Relaxed structures: C12H8AuN5O3

Biaxial strain was applied to C12H8AuN5O3 in the (001) plane. Positive strain is tensile. The atoms and the rest of the lattice relaxed, so that the only stress is the imposed one.

C12H8AuN5O3 (C2), relaxed in r2SCAN+D4+SOC:
{"group": "C2", "cell": {"a": 26.168, "b": 7.035, "c": 3.581, "beta": 94.21}, "sites": [["Au", "2b", 0, 0.5985, 0.5], ["C", "4c", 0.1011, 0.4341, 0.4067], ["C", "4c", 0.1042, 0.7442, 0.6361], ["C", "4c", 0.1541, 0.4242, 0.4169], ["C", "4c", 0.1575, 0.7408, 0.6556], ["C", "4c", 0.1832, 0.5786, 0.5432], ["C", "4c", 0.1848, 0.9032, 0.797], ["H", "4c", 0.0764, 0.3178, 0.3087], ["H", "4c", 0.0827, 0.8659, 0.7233], ["H", "4c", 0.1721, 0.2958, 0.3257], ["H", "4c", 0.2246, 0.5752, 0.558], ["N", "2a", 0, 0.0858, 0], ["N", "4c", 0.077, 0.5924, 0.5137], ["N", "4c", 0.2067, 0.0353, 0.9164], ["O", "2a", 0, 0.264, 0], ["O", "4c", 0.0396, 0.9977, 0.1186]]}

C12H8AuN5O3 (C2), -1.5% biaxial strain in the (001) plane, relaxed in r2SCAN+D3(BJ):
{"group": "C2", "cell": {"a": 25.817, "b": 6.896, "c": 3.604, "beta": 90.35}, "sites": [["Au", "2b", 0, 0.3869, 0.5], ["C", "4c", 0.1019, 0.5663, 0.5838], ["C", "4c", 0.1054, 0.2483, 0.3666], ["C", "4c", 0.1551, 0.5864, 0.5571], ["C", "4c", 0.159, 0.2623, 0.3283], ["C", "4c", 0.1845, 0.4339, 0.4246], ["C", "4c", 0.1863, 0.1003, 0.1857], ["H", "4c", 0.0769, 0.6814, 0.6835], ["H", "4c", 0.084, 0.1194, 0.2903], ["H", "4c", 0.1731, 0.7211, 0.6395], ["H", "4c", 0.2259, 0.4456, 0.3923], ["N", "2a", 0, 0.8984, 0], ["N", "4c", 0.0779, 0.3994, 0.4892], ["N", "4c", 0.2079, 0.9673, 0.0674], ["O", "2a", 0, 0.7167, 0], ["O", "4c", 0.039, 0.9882, 0.884]]}

C12H8AuN5O3 (C2), -1.5% biaxial strain in the (001) plane, relaxed in rVV10:
{"group": "C2", "cell": {"a": 25.889, "b": 6.886, "c": 3.626, "beta": 91.29}, "sites": [["Au", "2b", 0, 0.3831, 0.5], ["C", "4c", 0.1027, 0.5674, 0.582], ["C", "4c", 0.1064, 0.2462, 0.3674], ["C", "4c", 0.1559, 0.5894, 0.5506], ["C", "4c", 0.1599, 0.2623, 0.3243], ["C", "4c", 0.1853, 0.4368, 0.4163], ["C", "4c", 0.1871, 0.0998, 0.1806], ["H", "4c", 0.0778, 0.683, 0.683], ["H", "4c", 0.085, 0.1152, 0.2931], ["H", "4c", 0.174, 0.7261, 0.6309], ["H", "4c", 0.2267, 0.4504, 0.3792], ["N", "2a", 0, 0.8952, 0], ["N", "4c", 0.0788, 0.3978, 0.4904], ["N", "4c", 0.2085, 0.9656, 0.0612], ["O", "2a", 0, 0.7104, 0], ["O", "4c", 0.0395, 0.9865, 0.8873]]}

C12H8AuN5O3 (C2), -1.5% biaxial strain in the (001) plane, relaxed in r2SCAN+D4+SOC:
{"group": "C2", "cell": {"a": 25.81, "b": 6.92, "c": 3.618, "beta": 90.01}, "sites": [["Au", "2b", 0, 0.3886, 0.5], ["C", "4c", 0.1018, 0.5659, 0.584], ["C", "4c", 0.1052, 0.2493, 0.3666], ["C", "4c", 0.155, 0.585, 0.5584], ["C", "4c", 0.1588, 0.2623, 0.3297], ["C", "4c", 0.1844, 0.4327, 0.4266], ["C", "4c", 0.1861, 0.1005, 0.1872], ["H", "4c", 0.0768, 0.681, 0.6834], ["H", "4c", 0.0836, 0.1212, 0.2897], ["H", "4c", 0.1731, 0.7191, 0.6409], ["H", "4c", 0.2259, 0.4437, 0.3954], ["N", "2a", 0, 0.8993, 0], ["N", "4c", 0.0777, 0.4001, 0.4889], ["N", "4c", 0.2077, 0.968, 0.0683], ["O", "2a", 0, 0.7182, 0], ["O", "4c", 0.0391, 0.9888, 0.8846]]}

C12H8AuN5O3 (C2), -0.75% biaxial strain in the (001) plane, relaxed in r2SCAN+D3(BJ):
{"group": "C2", "cell": {"a": 25.973, "b": 6.949, "c": 3.592, "beta": 92.93}, "sites": [["Au", "2b", 0, 0.6014, 0.5], ["C", "4c", 0.102, 0.4328, 0.4066], ["C", "4c", 0.1049, 0.7463, 0.6368], ["C", "4c", 0.1553, 0.4208, 0.42], ["C", "4c", 0.1586, 0.7407, 0.6604], ["C", "4c", 0.1845, 0.5757, 0.5493], ["C", "4c", 0.1858, 0.9041, 0.8037], ["H", "4c", 0.0772, 0.316, 0.3073], ["H", "4c", 0.0832, 0.8702, 0.7232], ["H", "4c", 0.1735, 0.2905, 0.3287], ["H", "4c", 0.2261, 0.5707, 0.5679], ["N", "2a", 0, 0.0892, 0], ["N", "4c", 0.0777, 0.5938, 0.5128], ["N", "4c", 0.2074, 0.0375, 0.9239], ["O", "2a", 0, 0.2696, 0], ["O", "4c", 0.0394, 0.0001, 0.1208]]}

C12H8AuN5O3 (C2), -0.75% biaxial strain in the (001) plane, relaxed in rVV10:
{"group": "C2", "cell": {"a": 26.024, "b": 6.939, "c": 3.616, "beta": 93.0}, "sites": [["Au", "2b", 0, 0.5988, 0.5], ["C", "4c", 0.1034, 0.4303, 0.4038], ["C", "4c", 0.1057, 0.7462, 0.637], ["C", "4c", 0.157, 0.4204, 0.4171], ["C", "4c", 0.1596, 0.7423, 0.6608], ["C", "4c", 0.186, 0.5771, 0.5482], ["C", "4c", 0.1865, 0.9074, 0.806], ["H", "4c", 0.0788, 0.3118, 0.3035], ["H", "4c", 0.0837, 0.8702, 0.7251], ["H", "4c", 0.1757, 0.29, 0.324], ["H", "4c", 0.2278, 0.5732, 0.5672], ["N", "2a", 0, 0.0876, 0], ["N", "4c", 0.0786, 0.5917, 0.5118], ["N", "4c", 0.2076, 0.0431, 0.9279], ["O", "2a", 0, 0.271, 0], ["O", "4c", 0.0402, 0.9969, 0.1191]]}

C12H8AuN5O3 (C2), -0.75% biaxial strain in the (001) plane, relaxed in r2SCAN+D4+SOC:
{"group": "C2", "cell": {"a": 25.971, "b": 6.973, "c": 3.606, "beta": 93.22}, "sites": [["Au", "2b", 0, 0.5999, 0.5], ["C", "4c", 0.1019, 0.433, 0.4069], ["C", "4c", 0.1046, 0.7455, 0.6363], ["C", "4c", 0.1552, 0.4219, 0.4196], ["C", "4c", 0.1583, 0.7407, 0.6591], ["C", "4c", 0.1843, 0.5767, 0.5481], ["C", "4c", 0.1855, 0.9038, 0.8022], ["H", "4c", 0.0771, 0.3163, 0.3081], ["H", "4c", 0.0829, 0.8686, 0.7226], ["H", "4c", 0.1735, 0.2922, 0.3285], ["H", "4c", 0.2259, 0.5723, 0.5658], ["N", "2a", 0, 0.0885, 0], ["N", "4c", 0.0775, 0.5931, 0.5128], ["N", "4c", 0.2071, 0.0369, 0.9225], ["O", "2a", 0, 0.2683, 0], ["O", "4c", 0.0395, 0.9997, 0.1195]]}

C12H8AuN5O3 (C2), +0.75% biaxial strain in the (001) plane, relaxed in r2SCAN+D3(BJ):
{"group": "C2", "cell": {"a": 26.374, "b": 7.054, "c": 3.548, "beta": 94.4}, "sites": [["Au", "2b", 0, 0.6018, 0.5], ["C", "4c", 0.1003, 0.4351, 0.4106], ["C", "4c", 0.1041, 0.7452, 0.6378], ["C", "4c", 0.1528, 0.4233, 0.4218], ["C", "4c", 0.1571, 0.7401, 0.6577], ["C", "4c", 0.1821, 0.5768, 0.547], ["C", "4c", 0.1847, 0.9018, 0.797], ["H", "4c", 0.0754, 0.3197, 0.3128], ["H", "4c", 0.0831, 0.8678, 0.7236], ["H", "4c", 0.1704, 0.2941, 0.3322], ["H", "4c", 0.2232, 0.5719, 0.5624], ["N", "2a", 0, 0.0867, 0], ["N", "4c", 0.0768, 0.5944, 0.5162], ["N", "4c", 0.2068, 0.0334, 0.9141], ["O", "2a", 0, 0.2645, 0], ["O", "4c", 0.0394, 0.9989, 0.1198]]}

C12H8AuN5O3 (C2), +0.75% biaxial strain in the (001) plane, relaxed in rVV10:
{"group": "C2", "cell": {"a": 26.427, "b": 7.044, "c": 3.569, "beta": 94.99}, "sites": [["Au", "2b", 0, 0.5976, 0.5], ["C", "4c", 0.1018, 0.4322, 0.4068], ["C", "4c", 0.105, 0.7447, 0.6372], ["C", "4c", 0.1547, 0.4235, 0.4159], ["C", "4c", 0.1583, 0.7424, 0.6553], ["C", "4c", 0.1837, 0.5795, 0.5418], ["C", "4c", 0.1855, 0.9064, 0.7962], ["H", "4c", 0.0772, 0.3147, 0.3083], ["H", "4c", 0.0836, 0.8669, 0.7255], ["H", "4c", 0.1727, 0.2947, 0.3239], ["H", "4c", 0.225, 0.5767, 0.5558], ["N", "2a", 0, 0.083, 0], ["N", "4c", 0.0778, 0.5913, 0.5151], ["N", "4c", 0.2072, 0.0404, 0.9154], ["O", "2a", 0, 0.2638, 0], ["O", "4c", 0.0403, 0.9936, 0.1171]]}

C12H8AuN5O3 (C2), +0.75% biaxial strain in the (001) plane, relaxed in r2SCAN+D4+SOC:
{"group": "C2", "cell": {"a": 26.373, "b": 7.078, "c": 3.56, "beta": 94.56}, "sites": [["Au", "2b", 0, 0.6013, 0.5], ["C", "4c", 0.1001, 0.4356, 0.4117], ["C", "4c", 0.1039, 0.7448, 0.6366], ["C", "4c", 0.1526, 0.4241, 0.4227], ["C", "4c", 0.1568, 0.74, 0.6564], ["C", "4c", 0.1819, 0.5773, 0.5468], ["C", "4c", 0.1844, 0.9014, 0.795], ["H", "4c", 0.0752, 0.3203, 0.3147], ["H", "4c", 0.0828, 0.867, 0.7216], ["H", "4c", 0.1702, 0.2953, 0.3342], ["H", "4c", 0.223, 0.5727, 0.562], ["N", "2a", 0, 0.0863, 0], ["N", "4c", 0.0765, 0.5942, 0.5161], ["N", "4c", 0.2066, 0.0324, 0.9119], ["O", "2a", 0, 0.2635, 0], ["O", "4c", 0.0394, 0.9987, 0.1183]]}

C12H8AuN5O3 (C2), +1.5% biaxial strain in the (001) plane, relaxed in r2SCAN+D3(BJ):
{"group": "C2", "cell": {"a": 26.59, "b": 7.106, "c": 3.533, "beta": 95.15}, "sites": [["Au", "2b", 0, 0.6026, 0.5], ["C", "4c", 0.0993, 0.4365, 0.4131], ["C", "4c", 0.1037, 0.7451, 0.6373], ["C", "4c", 0.1514, 0.4245, 0.4237], ["C", "4c", 0.1563, 0.7398, 0.656], ["C", "4c", 0.1808, 0.5771, 0.5466], ["C", "4c", 0.1841, 0.9005, 0.7933], ["H", "4c", 0.0744, 0.3218, 0.3164], ["H", "4c", 0.083, 0.8672, 0.7221], ["H", "4c", 0.1687, 0.2957, 0.3356], ["H", "4c", 0.2216, 0.5721, 0.5611], ["N", "2a", 0, 0.0853, 0], ["N", "4c", 0.0762, 0.5951, 0.5174], ["N", "4c", 0.2065, 0.0309, 0.909], ["O", "2a", 0, 0.2619, 0], ["O", "4c", 0.0393, 0.9981, 0.1181]]}

C12H8AuN5O3 (C2), +1.5% biaxial strain in the (001) plane, relaxed in rVV10:
{"group": "C2", "cell": {"a": 26.644, "b": 7.096, "c": 3.548, "beta": 95.55}, "sites": [["Au", "2b", 0, 0.5993, 0.5], ["C", "4c", 0.1008, 0.4336, 0.4114], ["C", "4c", 0.1046, 0.745, 0.637], ["C", "4c", 0.1532, 0.4239, 0.4215], ["C", "4c", 0.1575, 0.7418, 0.6553], ["C", "4c", 0.1824, 0.5789, 0.5449], ["C", "4c", 0.1849, 0.9048, 0.7932], ["H", "4c", 0.0761, 0.317, 0.3139], ["H", "4c", 0.0837, 0.8672, 0.7227], ["H", "4c", 0.1708, 0.295, 0.3326], ["H", "4c", 0.2234, 0.5753, 0.5593], ["N", "2a", 0, 0.083, 0], ["N", "4c", 0.0773, 0.5925, 0.517], ["N", "4c", 0.207, 0.0377, 0.91], ["O", "2a", 0, 0.2625, 0], ["O", "4c", 0.0402, 0.9942, 0.1149]]}

C12H8AuN5O3 (C2), +1.5% biaxial strain in the (001) plane, relaxed in r2SCAN+D4+SOC:
{"group": "C2", "cell": {"a": 26.589, "b": 7.131, "c": 3.545, "beta": 95.24}, "sites": [["Au", "2b", 0, 0.6025, 0.5], ["C", "4c", 0.0991, 0.4371, 0.4141], ["C", "4c", 0.1034, 0.7448, 0.6365], ["C", "4c", 0.1512, 0.4251, 0.4251], ["C", "4c", 0.156, 0.7395, 0.6555], ["C", "4c", 0.1806, 0.5773, 0.5472], ["C", "4c", 0.1838, 0.8998, 0.7916], ["H", "4c", 0.0742, 0.3227, 0.3178], ["H", "4c", 0.0828, 0.8665, 0.7205], ["H", "4c", 0.1684, 0.2966, 0.3381], ["H", "4c", 0.2214, 0.5722, 0.5621], ["N", "2a", 0, 0.0852, 0], ["N", "4c", 0.076, 0.5951, 0.5174], ["N", "4c", 0.2063, 0.0298, 0.9063], ["O", "2a", 0, 0.2612, 0], ["O", "4c", 0.0394, 0.9983, 0.1168]]}

C12H8AuN5O3 (C2), +1.5% biaxial strain in the (001) plane, other dimensions held, relaxed in r2SCAN+D3(BJ):
{"group": "C2", "cell": {"a": 26.6, "b": 7.106, "c": 3.563, "beta": 93.79}, "sites": [["Au", "2b", 0, 0.6048, 0.5], ["C", "4c", 0.0993, 0.4373, 0.4123], ["C", "4c", 0.1034, 0.7457, 0.6358], ["C", "4c", 0.1513, 0.4237, 0.4254], ["C", "4c", 0.1559, 0.7387, 0.6573], ["C", "4c", 0.1805, 0.5753, 0.5499], ["C", "4c", 0.1836, 0.8985, 0.7949], ["H", "4c", 0.0745, 0.3234, 0.3152], ["H", "4c", 0.0827, 0.8683, 0.7196], ["H", "4c", 0.1686, 0.2945, 0.3383], ["H", "4c", 0.2213, 0.5689, 0.5669], ["N", "2a", 0, 0.0887, 0], ["N", "4c", 0.0761, 0.5965, 0.5156], ["N", "4c", 0.206, 0.0277, 0.9107], ["O", "2a", 0, 0.2652, 0], ["O", "4c", 0.039, 0.0014, 0.1153]]}

C12H8AuN5O3 (C2), +1.5% biaxial strain in the (001) plane, other dimensions held, relaxed in rVV10:
{"group": "C2", "cell": {"a": 26.652, "b": 7.096, "c": 3.59, "beta": 94.39}, "sites": [["Au", "2b", 0, 0.6028, 0.5], ["C", "4c", 0.1006, 0.4352, 0.4103], ["C", "4c", 0.1045, 0.7459, 0.6369], ["C", "4c", 0.1529, 0.4233, 0.4232], ["C", "4c", 0.1573, 0.7404, 0.6582], ["C", "4c", 0.1821, 0.5765, 0.5492], ["C", "4c", 0.1848, 0.9017, 0.7976], ["H", "4c", 0.0759, 0.3199, 0.3117], ["H", "4c", 0.0836, 0.8687, 0.7221], ["H", "4c", 0.1704, 0.2938, 0.3347], ["H", "4c", 0.2231, 0.5709, 0.5665], ["N", "2a", 0, 0.0863, 0], ["N", "4c", 0.0771, 0.5948, 0.5155], ["N", "4c", 0.207, 0.0331, 0.9157], ["O", "2a", 0, 0.2659, 0], ["O", "4c", 0.0399, 0.9975, 0.1132]]}

C12H8AuN5O3 (C2), +1.5% biaxial strain in the (001) plane, other dimensions held, relaxed in r2SCAN+D4+SOC:
{"group": "C2", "cell": {"a": 26.598, "b": 7.131, "c": 3.575, "beta": 93.97}, "sites": [["Au", "2b", 0, 0.6044, 0.5], ["C", "4c", 0.099, 0.4378, 0.4134], ["C", "4c", 0.1032, 0.7453, 0.6348], ["C", "4c", 0.1511, 0.4243, 0.427], ["C", "4c", 0.1557, 0.7385, 0.6566], ["C", "4c", 0.1803, 0.5756, 0.5506], ["C", "4c", 0.1834, 0.8979, 0.7932], ["H", "4c", 0.0743, 0.3242, 0.3167], ["H", "4c", 0.0825, 0.8676, 0.7175], ["H", "4c", 0.1683, 0.2954, 0.3411], ["H", "4c", 0.221, 0.5692, 0.5681], ["N", "2a", 0, 0.0885, 0], ["N", "4c", 0.0759, 0.5965, 0.5155], ["N", "4c", 0.2059, 0.0267, 0.9082], ["O", "2a", 0, 0.2645, 0], ["O", "4c", 0.0391, 0.0015, 0.1142]]}
